Relaxed structures: ScFe6Ge6

Films of ScFe6Ge6 with (10-11) faces were cut to different thicknesses. Each has the bulk's composition, and bare surfaces. The in-plane lattice was held at the bulk's, and all atoms relaxed.

ScFe6Ge6 (P6/mmm), spin-polarized, not the ground state, relaxed in r2SCAN:
{"group": "P6/mmm", "cell": {"a": 5.057, "c": 8.138}, "sites": [["Fe", "6i", 0, 0.5, 0.2489], ["Ge", "2c", "1/3", "2/3", 0], ["Ge", "2d", "1/3", "2/3", 0.5], ["Ge", "2e", 0, 0, 0.3429], ["Sc", "1a", 0, 0, 0]]}

ScFe6Ge6 (P6/mmm), spin-polarized, not the ground state, relaxed in PBEsol:
{"group": "P6/mmm", "cell": {"a": 4.951, "c": 7.927}, "sites": [["Fe", "6i", 0, 0.5, 0.2492], ["Ge", "2c", "1/3", "2/3", 0], ["Ge", "2d", "1/3", "2/3", 0.5], ["Ge", "2e", 0, 0, 0.341], ["Sc", "1a", 0, 0, 0]]}

The (10-11) surface of ScFe6Ge6 (P6/mmm), 3.8 Å film, spin-polarized, not the ground state, relaxed in r2SCAN:
13
Lattice="9.5813 0.0096 0 -1.3395 4.8765 0 0 0 15.5723" pbc="T T F"
Ge 5.302 1.456 5.484
Fe 5.155 4.038 5.92
Ge 7.274 4.62 6.91
Fe 4.001 2.443 7.291
Fe 3.348 4.82 7.291
Ge 1.653 3.076 7.454
Sc 6.894 1.894 7.786
Ge 2.554 0.702 8.118
Fe 0.206 1.335 8.281
Fe -0.48 3.834 8.281
Ge 5.175 4.044 8.663
Fe 7.295 4.626 9.652
Ge 8.487 2.331 10.089

The (10-11) surface of ScFe6Ge6 (P6/mmm), 3.8 Å film, spin-polarized, not the ground state, relaxed in PBEsol:
13
Lattice="9.3468 0 0 -1.3115 4.7746 0 0 0 15.5723" pbc="T T F"
Ge 5.154 1.416 5.548
Fe 5.042 3.952 6.13
Ge 7.199 4.545 6.855
Fe 3.924 2.339 7.33
Fe 3.257 4.769 7.33
Ge 1.654 3.022 7.409
Sc 6.724 1.847 7.786
Ge 2.446 0.672 8.163
Fe 0.176 1.355 8.242
Fe -0.468 3.7 8.242
Ge 4.937 3.924 8.717
Fe 7.094 4.516 9.442
Ge 8.293 2.278 10.024

The (10-11) surface of ScFe6Ge6 (P6/mmm), 7.5 Å film, spin-polarized, not the ground state, relaxed in r2SCAN:
26
Lattice="9.5813 0.0096 0 -1.3395 4.8765 0 0 0 19.3438" pbc="T T F"
Ge 4.555 1.251 6.43
Ge 6.807 4.492 6.458
Fe 4.401 3.831 6.726
Fe 0.198 1.396 6.893
Ge 2.054 3.186 6.874
Fe -0.457 3.778 6.893
Sc 6.959 1.912 7.709
Ge 2.165 0.595 8.176
Fe 3.839 2.384 8.65
Fe 3.179 4.788 8.65
Fe 7.965 4.81 8.791
Ge 5.564 4.151 9.025
Ge -0.349 2.526 9.183
Ge 1.87 3.136 10.161
Ge 5.538 1.521 10.319
Fe 3.137 0.862 10.552
Fe 7.923 0.884 10.694
Fe 7.263 3.287 10.694
Ge 0.694 0.191 11.168
Sc 4.143 3.76 11.635
Fe 1.977 1.884 12.451
Ge -0.533 2.476 12.47
Fe 1.323 4.267 12.451
Fe 6.701 1.841 12.617
Ge 4.295 1.18 12.885
Ge 6.547 4.421 12.914

The (10-11) surface of ScFe6Ge6 (P6/mmm), 7.5 Å film, spin-polarized, not the ground state, relaxed in PBEsol:
26
Lattice="9.3468 0 0 -1.3115 4.7746 0 0 0 19.3438" pbc="T T F"
Ge 6.728 4.416 6.455
Ge 4.421 1.214 6.56
Fe 4.372 3.768 6.841
Ge 2.031 3.125 6.89
Fe 0.188 1.433 7.023
Fe -0.417 3.639 7.023
Sc 6.796 1.867 7.724
Ge 2.136 0.587 8.146
Fe 3.755 2.334 8.722
Fe 3.109 4.686 8.722
Fe 7.784 4.706 8.801
Ge 5.437 4.061 9.025
Ge -0.355 2.47 9.213
Ge 1.833 3.071 10.131
Ge 5.388 1.48 10.319
Fe 3.04 0.835 10.543
Fe 7.715 0.854 10.622
Fe 7.069 3.207 10.622
Ge 0.654 0.18 11.197
Sc 4.028 3.674 11.62
Fe 1.895 1.902 12.32
Fe 1.289 4.107 12.32
Fe 6.453 1.773 12.503
Ge -0.554 2.415 12.453
Ge 6.403 4.326 12.784
Ge 4.096 1.125 12.889

The (10-11) surface of ScFe6Ge6 (P6/mmm), 11.3 Å film, spin-polarized, not the ground state, relaxed in r2SCAN:
39
Lattice="9.5813 0.0096 0 -1.3395 4.8765 0 0 0 23.1153" pbc="T T F"
Ge 4.486 1.232 6.409
Ge 6.795 4.489 6.384
Fe 4.379 3.825 6.716
Fe 0.187 1.395 6.826
Ge 2.046 3.184 6.821
Fe -0.466 3.773 6.826
Sc 6.935 1.905 7.63
Ge 2.17 0.596 8.098
Fe 3.814 2.375 8.664
Fe 3.152 4.783 8.664
Fe 7.936 4.802 8.711
Ge 5.559 4.149 8.947
Ge -0.364 2.522 9.089
Ge 1.84 3.128 10.184
Ge 5.541 1.522 10.267
Fe 3.148 0.865 10.567
Fe 7.911 0.859 10.631
Fe 7.24 3.303 10.631
Ge 0.767 0.211 10.899
Sc 4.207 3.778 11.558
Ge -0.594 2.459 12.216
Fe 1.843 1.821 12.484
Fe 6.606 1.815 12.548
Fe 1.175 4.253 12.484
Ge 4.213 1.157 12.848
Ge 6.575 4.428 12.932
Ge 0.537 0.147 14.026
Ge 2.856 3.407 14.168
Fe 0.479 2.754 14.404
Fe 5.941 0.304 14.451
Fe 5.262 2.773 14.451
Ge 7.584 2.083 15.018
Sc 2.819 0.774 15.485
Fe -0.014 1.275 16.29
Fe -0.7 3.774 16.29
Ge 6.369 4.372 16.294
Fe 4.035 3.731 16.399
Ge 5.269 1.447 16.706
Ge 1.619 3.067 16.731

The (10-11) surface of ScFe6Ge6 (P6/mmm), 11.3 Å film, spin-polarized, not the ground state, relaxed in PBEsol:
39
Lattice="9.3468 0 0 -1.3115 4.7746 0 0 0 23.1153" pbc="T T F"
Ge 6.683 4.403 6.411
Ge 4.368 1.2 6.57
Ge 2.009 3.119 6.922
Fe 4.335 3.758 6.862
Fe 0.177 1.419 6.981
Fe -0.435 3.645 6.981
Sc 6.766 1.859 7.681
Ge 2.117 0.582 8.167
Fe 7.745 4.695 8.742
Fe 3.727 2.332 8.755
Fe 3.084 4.674 8.755
Ge 5.437 4.061 9.006
Ge -0.375 2.465 9.169
Ge 1.796 3.061 10.245
Ge 5.426 1.491 10.283
Fe 3.081 0.846 10.577
Fe 7.723 0.834 10.643
Fe 7.066 3.228 10.643
Ge 0.749 0.206 10.907
Sc 4.101 3.694 11.558
Ge -0.583 2.407 12.208
Fe 1.79 1.779 12.472
Fe 6.432 1.767 12.538
Fe 1.136 4.16 12.472
Ge 4.086 1.122 12.832
Ge 6.406 4.327 12.87
Ge 0.541 0.149 13.947
Ge 2.764 3.327 14.109
Fe 5.785 0.281 14.36
Fe 0.456 2.693 14.373
Fe 5.117 2.714 14.36
Ge 7.396 2.032 14.948
Sc 2.747 0.755 15.434
Fe -0.01 1.194 16.135
Fe -0.71 3.743 16.135
Ge 6.192 4.268 16.194
Fe 3.866 3.629 16.254
Ge 5.145 1.413 16.545
Ge 1.519 2.985 16.704
